Relaxed structures: ZrNbAlC

In ZrNbAlC, one Nb atom in 8 was replaced by Mo or Ta. All runs used one cell of 32 atoms, in which the atoms and the lattice relaxed.

ZrNbAlC (P63mc), relaxed in HSE06:
{"group": "P6_3mc", "cell": {"a": 3.178, "c": 14.292}, "sites": [["Al", "2b", "1/3", "2/3", 0.8331], ["C", "2a", 0, 0, 0.0939], ["Nb", "2b", "1/3", "2/3", 0.1772], ["Zr", "2b", "1/3", "2/3", 0.5009]]}

ZrNbAlC (P63mc), relaxed in HSE12s:
{"group": "P6_3mc", "cell": {"a": 3.175, "c": 14.283}, "sites": [["Al", "2b", "1/3", "2/3", 0.333], ["C", "2a", 0, 0, 0.0941], ["Nb", "2b", "1/3", "2/3", 0.6771], ["Zr", "2b", "1/3", "2/3", 0.0009]]}

Mo substituting for Nb in ZrNbAlC (P63mc), 1 in 8, relaxed in r2SCAN:
{"group": "P3m1", "cell": {"a": 6.368, "c": 14.305}, "sites": [["Al", "1a", 0, 0, 0.3337], ["Al", "1c", "2/3", "1/3", 0.834], ["Al", "3d", 0.1608, 0.3216, 0.8314], ["Al", "3d", 0.5006, 0.0011, 0.3336], ["C", "1b", "1/3", "2/3", 0.0935], ["C", "1b", "1/3", "2/3", 0.5944], ["C", "3d", 0.3317, 0.1658, 0.5949], ["C", "3d", 0.3341, 0.167, 0.0939], ["Mo", "1a", 0, 0, 0.6752], ["Nb", "1c", "2/3", "1/3", 0.1775], ["Nb", "3d", 0.0007, 0.5003, 0.6786], ["Nb", "3d", 0.1669, 0.3339, 0.1776], ["Zr", "1a", 0, 0, 0.0013], ["Zr", "1c", "2/3", "1/3", 0.5013], ["Zr", "3d", 0.1666, 0.3331, 0.5009], ["Zr", "3d", 0.5001, 0.0002, 0.999]]}

Mo substituting for Nb in ZrNbAlC (P63mc), 1 in 8, relaxed in PBEsol:
{"group": "P3m1", "cell": {"a": 6.321, "c": 14.239}, "sites": [["Al", "1a", 0, 0, 0.3339], ["Al", "1c", "2/3", "1/3", 0.8342], ["Al", "3d", 0.1618, 0.3236, 0.8317], ["Al", "3d", 0.5003, 0.0006, 0.3339], ["C", "1b", "1/3", "2/3", 0.0933], ["C", "1b", "1/3", "2/3", 0.5941], ["C", "3d", 0.3314, 0.1657, 0.5948], ["C", "3d", 0.334, 0.167, 0.0937], ["Mo", "1a", 0, 0, 0.6747], ["Nb", "1c", "2/3", "1/3", 0.1772], ["Nb", "3d", 0.0008, 0.5004, 0.6782], ["Nb", "3d", 0.1669, 0.3338, 0.1773], ["Zr", "1a", 0, 0, 0.0013], ["Zr", "1c", "2/3", "1/3", 0.5018], ["Zr", "3d", 0.1666, 0.3332, 0.5012], ["Zr", "3d", 0.5001, 0.0002, 0.9994]]}

Mo substituting for Nb in ZrNbAlC (P63mc), 1 in 8, relaxed in HSE06:
{"group": "P3m1", "cell": {"a": 6.339, "c": 14.264}, "sites": [["Al", "1a", 0, 0, 0.3336], ["Al", "1c", "2/3", "1/3", 0.8339], ["Al", "3d", 0.1618, 0.3236, 0.8311], ["Al", "3d", 0.5007, 0.0013, 0.3335], ["C", "1b", "1/3", "2/3", 0.0935], ["C", "1b", "1/3", "2/3", 0.5942], ["C", "3d", 0.3315, 0.1658, 0.5948], ["C", "3d", 0.334, 0.167, 0.0938], ["Mo", "1a", 0, 0, 0.6749], ["Nb", "1c", "2/3", "1/3", 0.1772], ["Nb", "3d", 0.0009, 0.5004, 0.6781], ["Nb", "3d", 0.1669, 0.3338, 0.1773], ["Zr", "1a", 0, 0, 0.0017], ["Zr", "1c", "2/3", "1/3", 0.5021], ["Zr", "3d", 0.1665, 0.333, 0.5015], ["Zr", "3d", 0.5001, 0.0002, 0.9997]]}

Mo substituting for Nb in ZrNbAlC (P63mc), 1 in 8, relaxed in HSE12s:
{"group": "P3m1", "cell": {"a": 6.333, "c": 14.255}, "sites": [["Al", "1a", 0, 0, 0.3335], ["Al", "1c", "2/3", "1/3", 0.8339], ["Al", "3d", 0.1617, 0.3235, 0.831], ["Al", "3d", 0.5007, 0.0014, 0.3334], ["C", "1b", "1/3", "2/3", 0.0936], ["C", "1b", "1/3", "2/3", 0.5943], ["C", "3d", 0.3315, 0.1657, 0.595], ["C", "3d", 0.334, 0.167, 0.0939], ["Mo", "1a", 0, 0, 0.6747], ["Nb", "1c", "2/3", "1/3", 0.177], ["Nb", "3d", 0.0008, 0.5004, 0.678], ["Nb", "3d", 0.1669, 0.3338, 0.1771], ["Zr", "1a", 0, 0, 0.0018], ["Zr", "1c", "2/3", "1/3", 0.5022], ["Zr", "3d", 0.1665, 0.333, 0.5016], ["Zr", "3d", 0.5001, 0.0002, 0.9998]]}

Ta substituting for Nb in ZrNbAlC (P63mc), 1 in 8, relaxed in r2SCAN:
{"group": "P3m1", "cell": {"a": 6.382, "c": 14.329}, "sites": [["Al", "1a", 0, 0, 0.3332], ["Al", "1c", "2/3", "1/3", 0.8333], ["Al", "3d", 0.1653, 0.3305, 0.833], ["Al", "3d", 0.5004, 0.0008, 0.3333], ["C", "1b", "1/3", "2/3", 0.0939], ["C", "1b", "1/3", "2/3", 0.594], ["C", "3d", 0.3317, 0.1658, 0.5945], ["C", "3d", 0.3335, 0.1667, 0.094], ["Nb", "1c", "2/3", "1/3", 0.1774], ["Nb", "3d", 0.0004, 0.5002, 0.6778], ["Nb", "3d", 0.1667, 0.3335, 0.1775], ["Ta", "1a", 0, 0, 0.6767], ["Zr", "1a", 0, 0, 0.0005], ["Zr", "1c", "2/3", "1/3", 0.501], ["Zr", "3d", 0.1668, 0.3336, 0.5001], ["Zr", "3d", 0.5, 0, 0]]}

Ta substituting for Nb in ZrNbAlC (P63mc), 1 in 8, relaxed in PBEsol:
{"group": "P3m1", "cell": {"a": 6.335, "c": 14.26}, "sites": [["Al", "1a", 0, 0, 0.3334], ["Al", "1c", "2/3", "1/3", 0.8335], ["Al", "3d", 0.1657, 0.3313, 0.8334], ["Al", "3d", 0.5002, 0.0004, 0.3335], ["C", "1b", "1/3", "2/3", 0.0937], ["C", "1b", "1/3", "2/3", 0.5938], ["C", "3d", 0.3321, 0.166, 0.5942], ["C", "3d", 0.3335, 0.1667, 0.0938], ["Nb", "1c", "2/3", "1/3", 0.1771], ["Nb", "3d", 0.0003, 0.5002, 0.6775], ["Nb", "3d", 0.1667, 0.3334, 0.1772], ["Ta", "1a", 0, 0, 0.6767], ["Zr", "1a", 0, 0, 0.0007], ["Zr", "1c", "2/3", "1/3", 0.5011], ["Zr", "3d", 0.1668, 0.3336, 0.5004], ["Zr", "3d", 0.5, 0, 0.0003]]}

Ta substituting for Nb in ZrNbAlC (P63mc), 1 in 8, relaxed in HSE06:
{"group": "P3m1", "cell": {"a": 6.355, "c": 14.289}, "sites": [["Al", "1a", 0, 0, 0.333], ["Al", "1c", "2/3", "1/3", 0.8331], ["Al", "3d", 0.1656, 0.3313, 0.8331], ["Al", "3d", 0.5006, 0.0012, 0.3331], ["C", "1b", "1/3", "2/3", 0.0938], ["C", "1b", "1/3", "2/3", 0.5939], ["C", "3d", 0.3323, 0.1661, 0.5942], ["C", "3d", 0.3334, 0.1667, 0.0939], ["Nb", "1c", "2/3", "1/3", 0.1771], ["Nb", "3d", 0.0004, 0.5002, 0.6774], ["Nb", "3d", 0.1667, 0.3335, 0.1772], ["Ta", "1a", 0, 0, 0.6768], ["Zr", "1a", 0, 0, 0.0011], ["Zr", "1c", "2/3", "1/3", 0.5015], ["Zr", "3d", 0.1668, 0.3336, 0.5007], ["Zr", "3d", 0.5, 0, 0.0007]]}

Ta substituting for Nb in ZrNbAlC (P63mc), 1 in 8, relaxed in HSE12s:
{"group": "P3m1", "cell": {"a": 6.35, "c": 14.28}, "sites": [["Al", "1a", 0, 0, 0.3329], ["Al", "1c", "2/3", "1/3", 0.833], ["Al", "3d", 0.1657, 0.3313, 0.833], ["Al", "3d", 0.5007, 0.0013, 0.333], ["C", "1b", "1/3", "2/3", 0.094], ["C", "1b", "1/3", "2/3", 0.594], ["C", "3d", 0.3323, 0.1662, 0.5943], ["C", "3d", 0.3334, 0.1667, 0.094], ["Nb", "1c", "2/3", "1/3", 0.1769], ["Nb", "3d", 0.0004, 0.5002, 0.6773], ["Nb", "3d", 0.1667, 0.3335, 0.1771], ["Ta", "1a", 0, 0, 0.6767], ["Zr", "1a", 0, 0, 0.0011], ["Zr", "1c", "2/3", "1/3", 0.5016], ["Zr", "3d", 0.1668, 0.3336, 0.5007], ["Zr", "3d", 0.5, 0, 0.0008]]}
